Relaxed structures: Sb2O2ClBr

A uniaxial stress strained a sheet of Sb2O2ClBr in its plane, at right angles to a shortest lattice vector. Positive strain is tensile. The atoms and the rest of the lattice relaxed, so that the only stress is the imposed one.

A sheet of Sb2O2ClBr, +1.2% uniaxial strain in its plane, at right angles to a shortest lattice vector, relaxed in PBEsol (VASP):
12
Lattice="7.5966 0 0 0 3.7358 0 0 0 18.3708" pbc="T T F"
Br 4.747 0.934 6.408
Cl 0.957 0.934 6.631
Sb 2.835 2.802 7.969
Sb 6.652 2.802 7.957
O 2.85 0.934 9.208
O 6.643 0.934 9.18
O 0.954 2.802 9.191
O 4.747 2.802 9.163
Sb 0.944 0.934 10.413
Sb 4.762 0.934 10.402
Cl 6.64 2.802 11.74
Br 2.849 2.802 11.962

A sheet of Sb2O2ClBr, +2.4% uniaxial strain in its plane, at right angles to a shortest lattice vector, relaxed in PBEsol (VASP):
12
Lattice="7.6866 0 0 0 3.7153 0 0 0 18.3708" pbc="T T F"
Br 4.806 0.929 6.419
Cl 0.971 0.929 6.64
Sb 2.864 2.787 7.974
Sb 6.728 2.787 7.96
O 2.883 0.929 9.216
O 6.721 0.929 9.187
O 0.966 2.787 9.184
O 4.804 2.787 9.155
Sb 0.959 0.929 10.411
Sb 4.823 0.929 10.397
Cl 6.716 2.787 11.731
Br 2.881 2.787 11.952

A sheet of Sb2O2ClBr, +4.8% uniaxial strain in its plane, at right angles to a shortest lattice vector, relaxed in PBEsol (VASP):
12
Lattice="7.8668 0 0 0 3.6945 0 0 0 18.3708" pbc="T T F"
Br 5.023 0.924 6.402
Cl 1.114 0.924 6.627
Sb 2.779 2.771 7.97
Sb 6.724 2.771 7.952
O 2.907 0.924 9.219
O 6.829 0.924 9.181
O 1.038 2.771 9.19
O 4.96 2.771 9.152
Sb 1.143 0.924 10.418
Sb 5.088 0.924 10.401
Cl 6.753 2.771 11.743
Br 2.844 2.771 11.969

A sheet of Sb2O2ClBr, +4.8% uniaxial strain in its plane, at right angles to a shortest lattice vector, other dimensions held, relaxed in PBEsol (VASP):
12
Lattice="7.8668 0 0 0 3.7569 0 0 0 18.3708" pbc="T T F"
Br 5.035 0.939 6.421
Cl 1.125 0.939 6.649
Sb 2.769 2.818 7.979
Sb 6.712 2.818 7.963
O 2.906 0.939 9.209
O 6.822 0.939 9.17
O 1.045 2.818 9.201
O 4.961 2.818 9.162
Sb 1.155 0.939 10.408
Sb 5.097 0.939 10.392
Cl 6.742 2.818 11.722
Br 2.832 2.818 11.95
